Crystal record: K2CdPb (Cmcm)

This crystal was built from Cs2CdPb (Cmcm) by replacing Cs by K.

How was it computed?
We optimised the atoms and lattice with plane-wave PBEsol in VASP, keeping the symmetry. We then ran the hybrid HSE06 (VASP) on the result. For comparison we relaxed it with the machine-learned potential PET-MAD-S 1.6 and r2SCAN (VASP).

Computing times, on virtual CPUs of a shared Intel Xeon server
Method | k-points | One run
PBEsol (VASP) | 5×5×5 | 3.8 min on 1 CPU
r2SCAN (VASP) | 5×5×5 | 2.1 min on 4 CPUs
CAM-B3LYP (VASP) | 3×3×3 | 4 min on 16 CPUs
HSE06 (VASP) | 3×3×3 | 3.8 min on 16 CPUs
PET-MAD-S 1.6 | n/a | under 1 s on 1 CPU
One run is the wall time to compute the 8-atom cell from scratch, at fixed geometry with those k-points, plus any analysis of its bands, orbitals and charges, which differs between methods.

Spin-orbit coupling is left out of the properties listed below, though the crystal holds Pb.

Where are the atoms?
The crystal is orthorhombic (Cmcm). Its primitive cell in POSCAR format:
K2CdPb
1.0
5.4593 -4.2774 0
5.4593 4.2774 0
0 0 6.4205
Cd K Pb
2 4 2
Direct
0 0 0
0 0 0.5
0.8222 0.5277 0.25
0.1778 0.4723 0.75
0.5277 0.8222 0.75
0.4723 0.1778 0.25
0.2756 0.7244 0.25
0.7244 0.2756 0.75

What is known of its stability?
At 0 K, PBEsol in the program GPAW finds no imaginary vibration at the zone centre.

What does the calculation predict?
Band gap (eV): PBEsol gives 0.00, HSE06 gives 0.22, r2SCAN gives 0.11
Formation energy (eV/atom): PBEsol gives −0.162, PET-MAD-S 1.6 gives −0.277, r2SCAN gives −0.278
Volume per atom (Å³): PBEsol gives 37.48, PET-MAD-S 1.6 gives 39.55, r2SCAN gives 38.68
Bulk modulus (GPa): PBEsol gives 14, PET-MAD-S 1.6 gives 11, r2SCAN gives 14
Shear modulus (GPa): PBEsol gives 8, PET-MAD-S 1.6 gives 6, r2SCAN gives 8
Debye temperature from elasticity (K): PBEsol gives 133, PET-MAD-S 1.6 gives 121, r2SCAN gives 137
Highest TO phonon at Γ (cm⁻¹): PET-MAD-S 1.6 gives 167, r2SCAN gives 164

It has no band gap in PBEsol.